Relaxed structures: SnGeSi6

One point defect at a time was put into SnGeSi6: Ge-on-Sn antisite; Ge interstitial; O interstitial. The perfect cell has 32 atoms. Its lattice was held, and the atoms relaxed.

SnGeSi6 (P3m1), relaxed in r2SCAN+rVV10:
{"group": "P3m1", "cell": {"a": 3.935, "c": 13.081}, "sites": [["Ge", "1c", "2/3", "1/3", 0.4726], ["Si", "1a", 0, 0, 0.2308], ["Si", "1a", 0, 0, 0.5344], ["Si", "1a", 0, 0, 0.7155], ["Si", "1c", "2/3", "1/3", 0.2876], ["Si", "1c", "2/3", "1/3", 0.7734], ["Si", "1c", "2/3", "1/3", 0.9531], ["Sn", "1a", 0, 0, 0.0326]]}

A neutral Ge-on-Sn antisite in SnGeSi6 (P3m1), 32-atom cell, relaxed in r2SCAN:
{"group": "P3m1", "cell": {"a": 7.89, "c": 13.104}, "sites": [["Ge", "1b", "1/3", "2/3", 0.9704], ["Ge", "1c", "2/3", "1/3", 0.5259], ["Ge", "3d", 0.1674, 0.3348, 0.5289], ["Si", "1b", "1/3", "2/3", 0.2845], ["Si", "1b", "1/3", "2/3", 0.4656], ["Si", "1b", "1/3", "2/3", 0.7802], ["Si", "1c", "2/3", "1/3", 0.0477], ["Si", "1c", "2/3", "1/3", 0.2272], ["Si", "1c", "2/3", "1/3", 0.7114], ["Si", "3d", 0.1677, 0.3354, 0.2236], ["Si", "3d", 0.1678, 0.3356, 0.7153], ["Si", "3d", 0.1737, 0.3474, 0.0421], ["Si", "3d", 0.3319, 0.166, 0.2832], ["Si", "3d", 0.332, 0.166, 0.4655], ["Si", "3d", 0.3341, 0.167, 0.7694], ["Sn", "3d", 0.3339, 0.167, 0.9678]]}

A neutral Ge-on-Sn antisite in SnGeSi6 (P3m1), 32-atom cell, relaxed in PBEsol:
{"group": "P3m1", "cell": {"a": 7.866, "c": 13.069}, "sites": [["Ge", "1b", "1/3", "2/3", 0.9699], ["Ge", "1c", "2/3", "1/3", 0.5256], ["Ge", "3d", 0.1674, 0.3349, 0.529], ["Si", "1b", "1/3", "2/3", 0.2844], ["Si", "1b", "1/3", "2/3", 0.4655], ["Si", "1b", "1/3", "2/3", 0.7802], ["Si", "1c", "2/3", "1/3", 0.0484], ["Si", "1c", "2/3", "1/3", 0.2281], ["Si", "1c", "2/3", "1/3", 0.7112], ["Si", "3d", 0.1677, 0.3354, 0.2239], ["Si", "3d", 0.1679, 0.3359, 0.7153], ["Si", "3d", 0.1737, 0.3475, 0.0424], ["Si", "3d", 0.3316, 0.1658, 0.2832], ["Si", "3d", 0.3317, 0.1659, 0.4655], ["Si", "3d", 0.3341, 0.1671, 0.769], ["Sn", "3d", 0.3339, 0.167, 0.9673]]}

A neutral Ge-on-Sn antisite in SnGeSi6 (P3m1), 32-atom cell, relaxed in r2SCAN+rVV10:
{"group": "P3m1", "cell": {"a": 7.87, "c": 13.081}, "sites": [["Ge", "1b", "1/3", "2/3", 0.9702], ["Ge", "1c", "2/3", "1/3", 0.5259], ["Ge", "3d", 0.1674, 0.3348, 0.5291], ["Si", "1b", "1/3", "2/3", 0.2845], ["Si", "1b", "1/3", "2/3", 0.4657], ["Si", "1b", "1/3", "2/3", 0.7804], ["Si", "1c", "2/3", "1/3", 0.0478], ["Si", "1c", "2/3", "1/3", 0.2274], ["Si", "1c", "2/3", "1/3", 0.7113], ["Si", "3d", 0.1677, 0.3354, 0.2235], ["Si", "3d", 0.1678, 0.3357, 0.7153], ["Si", "3d", 0.1737, 0.3474, 0.0421], ["Si", "3d", 0.3318, 0.1659, 0.2832], ["Si", "3d", 0.3319, 0.166, 0.4655], ["Si", "3d", 0.3341, 0.167, 0.7694], ["Sn", "3d", 0.3339, 0.167, 0.9676]]}

A neutral Ge interstitial in SnGeSi6 (P3m1), 32-atom cell, relaxed in r2SCAN:
{"group": "P3m1", "cell": {"a": 7.89, "c": 13.104}, "sites": [["Ge", "1a", 0, 0, 0.5198], ["Ge", "1b", "1/3", "2/3", 0.8356], ["Ge", "3d", 0.0013, 0.5006, 0.5291], ["Si", "1a", 0, 0, 0.0596], ["Si", "1a", 0, 0, 0.2368], ["Si", "1a", 0, 0, 0.7011], ["Si", "1c", "2/3", "1/3", 0.2871], ["Si", "1c", "2/3", "1/3", 0.4691], ["Si", "1c", "2/3", "1/3", 0.7706], ["Si", "3d", 0, 0.5, 0.0471], ["Si", "3d", 0.1595, 0.3189, 0.7671], ["Si", "3d", 0.1682, 0.3363, 0.4663], ["Si", "3d", 0.1686, 0.3371, 0.2862], ["Si", "3d", 0.5005, 0.001, 0.2271], ["Si", "3d", 0.5014, 0.0028, 0.714], ["Sn", "1c", "2/3", "1/3", 0.968], ["Sn", "3d", 0.1615, 0.3229, 0.9699]]}

A neutral Ge interstitial in SnGeSi6 (P3m1), 32-atom cell, relaxed in PBEsol:
{"group": "P3m1", "cell": {"a": 7.866, "c": 13.069}, "sites": [["Ge", "1a", 0, 0, 0.5163], ["Ge", "1b", "1/3", "2/3", 0.8437], ["Ge", "3d", 0.0008, 0.5004, 0.5293], ["Si", "1a", 0, 0, 0.0646], ["Si", "1a", 0, 0, 0.242], ["Si", "1a", 0, 0, 0.6982], ["Si", "1c", "2/3", "1/3", 0.2863], ["Si", "1c", "2/3", "1/3", 0.4687], ["Si", "1c", "2/3", "1/3", 0.7701], ["Si", "3d", 0.0011, 0.5006, 0.0461], ["Si", "3d", 0.1592, 0.3183, 0.766], ["Si", "3d", 0.1691, 0.3382, 0.4662], ["Si", "3d", 0.1697, 0.3394, 0.286], ["Si", "3d", 0.5005, 0.001, 0.2265], ["Si", "3d", 0.5011, 0.0022, 0.7146], ["Sn", "1c", "2/3", "1/3", 0.9669], ["Sn", "3d", 0.159, 0.3179, 0.969]]}

A neutral Ge interstitial in SnGeSi6 (P3m1), 32-atom cell, relaxed in r2SCAN+rVV10:
{"group": "P3m1", "cell": {"a": 7.87, "c": 13.081}, "sites": [["Ge", "1a", 0, 0, 0.5195], ["Ge", "1b", "1/3", "2/3", 0.8361], ["Ge", "3d", 0.0012, 0.5006, 0.5294], ["Si", "1a", 0, 0, 0.0598], ["Si", "1a", 0, 0, 0.237], ["Si", "1a", 0, 0, 0.7006], ["Si", "1c", "2/3", "1/3", 0.2872], ["Si", "1c", "2/3", "1/3", 0.4694], ["Si", "1c", "2/3", "1/3", 0.7707], ["Si", "3d", 0.0002, 0.5001, 0.047], ["Si", "3d", 0.1591, 0.3182, 0.7669], ["Si", "3d", 0.1683, 0.3365, 0.4664], ["Si", "3d", 0.1686, 0.3373, 0.2862], ["Si", "3d", 0.5006, 0.0011, 0.227], ["Si", "3d", 0.5013, 0.0026, 0.7142], ["Sn", "1c", "2/3", "1/3", 0.9677], ["Sn", "3d", 0.1612, 0.3225, 0.9695]]}

A neutral O interstitial in SnGeSi6 (P3m1), 32-atom cell, relaxed in r2SCAN:
33
Lattice="7.8902 0 0 -3.9451 6.8331 0 0 0 13.1037" pbc="T T T"
Si 3.778 2.179 0.576
Si 1.992 5.662 0.6
Si -0.109 2.25 0.663
Si -1.987 5.535 0.683
Si 3.912 2.246 2.941
Si -0.034 2.245 3.001
Si -1.978 5.652 3.017
Si 1.959 5.652 2.954
Si 1.957 1.116 3.749
Si 5.887 1.094 3.706
Si 3.93 4.525 3.718
Si -0.006 4.516 3.755
Si 2.002 1.142 6.131
Si 5.932 1.1 6.066
Si 0.013 4.522 6.121
Si 3.96 4.552 6.079
Ge -0.007 2.238 6.921
Ge 4.01 2.287 6.875
Ge -1.951 5.69 6.899
Ge 1.984 5.667 6.911
Si -0.209 2.203 9.338
Si 4.157 2.497 9.254
Si 2.005 5.631 9.331
Si -1.852 5.752 9.311
O 2.678 2.207 9.869
Si 5.793 1.058 10.096
Si 0.024 4.483 10.085
Si 4.101 4.694 10.065
Si 1.612 1.02 10.209
Sn 5.815 1.117 12.691
Sn 0.022 4.509 12.683
Sn 3.935 4.465 12.656
Sn 1.773 0.962 12.773

A neutral O interstitial in SnGeSi6 (P3m1), 32-atom cell, relaxed in PBEsol:
33
Lattice="7.8664 0 0 -3.9332 6.8125 0 0 0 13.0692" pbc="T T T"
Si 3.698 2.148 0.567
Si 2.029 5.679 0.602
Si -0.125 2.262 0.665
Si -1.961 5.448 0.694
Si 3.896 2.241 2.923
Si 1.949 5.632 2.95
Si -0.042 2.236 2.998
Si -1.976 5.634 3.019
Si 1.949 1.117 3.727
Si 5.859 1.088 3.691
Si -0.011 4.5 3.744
Si 3.913 4.508 3.707
Si 5.894 1.103 6.049
Si 1.978 1.129 6.103
Si 0.016 4.509 6.103
Si 3.939 4.527 6.064
Ge -0.018 2.23 6.891
Ge 3.968 2.269 6.87
Ge -1.949 5.663 6.868
Ge 1.979 5.657 6.889
Si 4.149 2.5 9.247
Si -0.205 2.199 9.302
Si 2.025 5.614 9.303
Si -1.796 5.761 9.271
O 2.685 2.256 9.954
Si 0.051 4.467 10.043
Si 4.128 4.711 10.025
Si 5.778 1.049 10.064
Si 1.613 1.026 10.188
Sn 5.771 1.148 12.649
Sn 3.929 4.427 12.601
Sn 0.079 4.509 12.632
Sn 1.707 0.89 12.745

A neutral O interstitial in SnGeSi6 (P3m1), 32-atom cell, relaxed in r2SCAN+rVV10:
33
Lattice="7.8703 0 0 -3.9352 6.8159 0 0 0 13.0812" pbc="T T T"
Si 3.756 2.17 0.572
Si 1.994 5.657 0.598
Si -0.104 2.244 0.661
Si -1.978 5.502 0.684
Si 3.902 2.241 2.933
Si 1.955 5.637 2.948
Si -0.034 2.238 2.996
Si -1.972 5.638 3.013
Si 1.952 1.115 3.742
Si 5.871 1.09 3.699
Si -0.005 4.504 3.748
Si 3.921 4.513 3.712
Si 1.995 1.137 6.121
Si 5.914 1.097 6.056
Si 0.014 4.509 6.111
Si 3.949 4.538 6.069
Ge -0.009 2.23 6.91
Ge 3.995 2.279 6.867
Ge -1.945 5.672 6.886
Ge 1.98 5.652 6.9
Si 4.141 2.495 9.243
Si -0.219 2.194 9.321
Si 2.005 5.612 9.315
Si -1.83 5.749 9.292
O 2.658 2.234 9.866
Si 4.105 4.693 10.047
Si 5.766 1.049 10.081
Si 0.03 4.467 10.067
Si 1.607 1.025 10.191
Sn 3.923 4.449 12.628
Sn 1.763 0.939 12.748
Sn 5.797 1.123 12.668
Sn 0.034 4.496 12.657
